Relaxed structures: YPd6Sb

A uniaxial stress strained YPd6Sb along [001]. Positive strain is tensile. Indices refer to the conventional cell of the ordered crystal (P4/mmm). The atoms and the rest of the lattice relaxed, so that the only stress is the imposed one.

YPd6Sb (P4/mmm), relaxed in PBEsol (VASP):
{"group": "P4/mmm", "cell": {"a": 5.66, "c": 4.049}, "sites": [["Pd", "2f", 0, 0.5, 0], ["Pd", "4k", 0.2524, 0.2524, 0.5], ["Sb", "1c", 0.5, 0.5, 0], ["Y", "1a", 0, 0, 0]]}

YPd6Sb (P4/mmm), -2.4% uniaxial strain along [001], relaxed in r2SCAN (VASP):
{"group": "P4/mmm", "cell": {"a": 5.766, "c": 3.999}, "sites": [["Pd", "2f", 0, 0.5, 0], ["Pd", "4k", 0.2536, 0.2536, 0.5], ["Sb", "1c", 0.5, 0.5, 0], ["Y", "1a", 0, 0, 0]]}

YPd6Sb (P4/mmm), -2.4% uniaxial strain along [001], relaxed in PBEsol (VASP):
{"group": "P4/mmm", "cell": {"a": 5.715, "c": 3.952}, "sites": [["Pd", "2f", 0, 0.5, 0], ["Pd", "4k", 0.2532, 0.2532, 0.5], ["Sb", "1c", 0.5, 0.5, 0], ["Y", "1a", 0, 0, 0]]}

YPd6Sb (P4/mmm), -1.2% uniaxial strain along [001], relaxed in r2SCAN (VASP):
{"group": "P4/mmm", "cell": {"a": 5.737, "c": 4.048}, "sites": [["Pd", "2f", 0, 0.5, 0], ["Pd", "4k", 0.2531, 0.2531, 0.5], ["Sb", "1c", 0.5, 0.5, 0], ["Y", "1a", 0, 0, 0]]}

YPd6Sb (P4/mmm), -1.2% uniaxial strain along [001], relaxed in PBEsol (VASP):
{"group": "P4/mmm", "cell": {"a": 5.686, "c": 4.001}, "sites": [["Pd", "2f", 0, 0.5, 0], ["Pd", "4k", 0.2528, 0.2528, 0.5], ["Sb", "1c", 0.5, 0.5, 0], ["Y", "1a", 0, 0, 0]]}

YPd6Sb (P4/mmm), +1.2% uniaxial strain along [001], relaxed in r2SCAN (VASP):
{"group": "P4/mmm", "cell": {"a": 5.686, "c": 4.146}, "sites": [["Pd", "2f", 0, 0.5, 0], ["Pd", "4k", 0.2524, 0.2524, 0.5], ["Sb", "1c", 0.5, 0.5, 0], ["Y", "1a", 0, 0, 0]]}

YPd6Sb (P4/mmm), +1.2% uniaxial strain along [001], relaxed in PBEsol (VASP):
{"group": "P4/mmm", "cell": {"a": 5.636, "c": 4.098}, "sites": [["Pd", "2f", 0, 0.5, 0], ["Pd", "4k", 0.252, 0.252, 0.5], ["Sb", "1c", 0.5, 0.5, 0], ["Y", "1a", 0, 0, 0]]}

YPd6Sb (P4/mmm), +2.4% uniaxial strain along [001], relaxed in r2SCAN (VASP):
{"group": "P4/mmm", "cell": {"a": 5.663, "c": 4.195}, "sites": [["Pd", "2f", 0, 0.5, 0], ["Pd", "4k", 0.2521, 0.2521, 0.5], ["Sb", "1c", 0.5, 0.5, 0], ["Y", "1a", 0, 0, 0]]}

YPd6Sb (P4/mmm), +2.4% uniaxial strain along [001], relaxed in PBEsol (VASP):
{"group": "P4/mmm", "cell": {"a": 5.614, "c": 4.147}, "sites": [["Pd", "2f", 0, 0.5, 0], ["Pd", "4k", 0.2517, 0.2517, 0.5], ["Sb", "1c", 0.5, 0.5, 0], ["Y", "1a", 0, 0, 0]]}

YPd6Sb (P4/mmm), +2.4% uniaxial strain along [001], other dimensions held, relaxed in r2SCAN (VASP):
{"group": "P4/mmm", "cell": {"a": 5.71, "c": 4.195}, "sites": [["Pd", "2f", 0, 0.5, 0], ["Pd", "4k", 0.2523, 0.2523, 0.5], ["Sb", "1c", 0.5, 0.5, 0], ["Y", "1a", 0, 0, 0]]}

YPd6Sb (P4/mmm), +2.4% uniaxial strain along [001], other dimensions held, relaxed in PBEsol (VASP):
{"group": "P4/mmm", "cell": {"a": 5.66, "c": 4.147}, "sites": [["Pd", "2f", 0, 0.5, 0], ["Pd", "4k", 0.252, 0.252, 0.5], ["Sb", "1c", 0.5, 0.5, 0], ["Y", "1a", 0, 0, 0]]}
